Crystal record: Sc5Ag4Zn (P4/mmm)

The starting structure is a calculated one from the Open Quantum Materials Database.

The geometry is from r2SCAN (our DFT code, 500 eV cutoff) under symmetry constraints. Values from the hybrid HSE06 (our DFT code), PBEsol (our DFT code) and the machine-learned potential PET-OMAD-S follow a separate relaxation.

Computing times, on virtual CPUs of a shared AMD EPYC server
Method | k-points | One run
r2SCAN (our DFT code) | 10×10×2 | 73 s on 1 CPU
r2SCAN (VASP) | 10×10×2 | not given
PBEsol (our DFT code) | 10×10×2 | 49 s on 1 CPU
MS-PBEl (VASP) | 10×10×2 | not given
r2SCAN+SOC (our DFT code) | 10×10×2 | 2.6 min on 2 CPUs
HSE06 (our DFT code) | 10×10×2 | 98 s on 8 CPUs
PET-OMAD-S | n/a | under 1 s on 1 CPU
One run is the wall time to compute the 10-atom cell from scratch, at fixed geometry with those k-points, plus any analysis of its bands, orbitals and charges, which differs between methods.

HSE06 tends to make a metal's bands too wide and its moments too large, so a GGA is often nearer to measurement. The density of states is a broadened average over interpolated bands, and can be 20% or more from the value at the Fermi level itself. The k-mesh alone can make changes of about 3% in the density of states, so its trend here is hardly resolved.

The crystal is tetragonal (P4/mmm). Its primitive cell in fractional coordinates:
a, b, c = 3.38, 3.38, 17.183 Å; α, β, γ = 90°, 90°, 90°
Sc 0 0 0
Sc 0 0 0.2024
Sc 0 0 0.7976
Sc 0 0 0.4055
Sc 0 0 0.5945
Zn 0.5 0.5 0.5
Ag 0.5 0.5 0.1011
Ag 0.5 0.5 0.8989
Ag 0.5 0.5 0.3049
Ag 0.5 0.5 0.6951

At 0 K, PBEsol finds no imaginary vibration at the zone centre.

Property | Method and value
Formation energy (eV/atom) | r2SCAN gives −0.312, HSE06 gives −0.310, PBEsol gives −0.321, PET-OMAD-S gives −0.321
Volume per atom (Å³) | r2SCAN gives 19.63, HSE06 gives 19.95, PBEsol gives 19.07, PET-OMAD-S gives 19.04
Bulk modulus (GPa) | PBEsol gives 90, PET-OMAD-S gives 83
Density of states at E_F (states/eV per atom) | r2SCAN gives 0.74, HSE06 gives 0.59, PBEsol gives 0.87
Highest phonon at Γ (cm⁻¹) | PBEsol gives 222, PET-OMAD-S gives 214

It has no band gap in r2SCAN, and the states at the Fermi level are mainly Sc d. It has none in HSE06 either.